Relaxed structures: YFeF6

Sheets with different numbers of (010) layers were taken from layered YFeF6, stacked as in the bulk. Indices refer to the conventional cell of the ordered crystal (C2/m). Each sheet stands free in vacuum, and its atoms and in-plane lattice relaxed.

YFeF6 (C2/m), spin-polarized, relaxed in r2SCAN+rVV10 (doubtful):
{"group": "C2/m", "cell": {"a": 5.304, "b": 7.844, "c": 5.095, "beta": 101.4}, "sites": [["F", "4i", 0.2268, 0, 0.6931], ["F", "8j", 0.1942, 0.3393, 0.7555], ["Fe", "2d", 0, 0.5, 0.5], ["Y", "2a", 0, 0, 0]]}

YFeF6 (C2/m), spin-polarized, relaxed in rVV10:
{"group": "C2/m", "cell": {"a": 5.353, "b": 8.005, "c": 5.177, "beta": 101.6}, "sites": [["F", "4i", 0.2291, 0, 0.6976], ["F", "8j", 0.1988, 0.3396, 0.7541], ["Fe", "2d", 0, 0.5, 0.5], ["Y", "2a", 0, 0, 0]]}

A sheet of YFeF6 (C2/m), 1 layer, spin-polarized, relaxed in r2SCAN+rVV10 (doubtful):
8
Lattice="5.229 -0.0151 0 -1.1689 5.0967 0 0 0 15.5432" pbc="T T F"
F 1.115 1.395 6.495
F 2.945 3.686 6.495
Y 0 0 7.772
F 3.54 1.334 7.772
Fe 2.03 2.541 7.772
F 0.52 3.747 7.772
F 1.115 1.395 9.048
F 2.945 3.686 9.048

A sheet of YFeF6 (C2/m), 1 layer, spin-polarized, relaxed in rVV10:
8
Lattice="5.2887 -0.017 0 -1.1839 5.1545 0 0 0 15.5432" pbc="T T F"
F 1.121 1.403 6.472
F 2.983 3.734 6.472
Y 0 0 7.772
F 3.585 1.344 7.772
Fe 2.052 2.569 7.772
F 0.52 3.793 7.772
F 1.121 1.403 9.071
F 2.983 3.734 9.071

A sheet of YFeF6 (C2/m), 2 layers, spin-polarized, relaxed in r2SCAN+rVV10:
16
Lattice="4.9594 0.0743 0 -1.0222 5.2396 0 0 0 19.765" pbc="T T F"
F 0.858 1.426 6.956
F 3.079 3.888 6.956
F 3.237 1.244 7.833
F 0.7 4.07 7.833
Fe 1.969 2.657 7.866
Y 0 0 8.473
F 0.809 1.941 9.412
F 3.129 3.373 9.412
F 3.64 0.753 10.353
F 0.297 4.561 10.353
Y -0.511 2.62 11.292
Fe 2.48 0.037 11.899
F 1.211 1.45 11.932
F 2.726 3.863 11.932
F 3.59 1.268 12.809
F 0.347 4.046 12.809

A sheet of YFeF6 (C2/m), 2 layers, spin-polarized, relaxed in rVV10:
16
Lattice="5.0359 0.0837 0 -1.0287 5.2873 0 0 0 19.765" pbc="T T F"
F 0.875 1.433 6.91
F 3.132 3.938 6.91
F 3.298 1.258 7.797
Fe 2.004 2.685 7.821
F 0.71 4.113 7.797
Y 0 0 8.464
F 0.82 1.951 9.408
F 3.187 3.42 9.408
F 3.701 0.776 10.357
F 0.306 4.595 10.357
Y -0.514 2.644 11.301
Fe 2.518 0.042 11.944
F 1.224 1.47 11.968
F 2.783 3.901 11.968
F 3.646 1.295 12.855
F 0.361 4.076 12.855
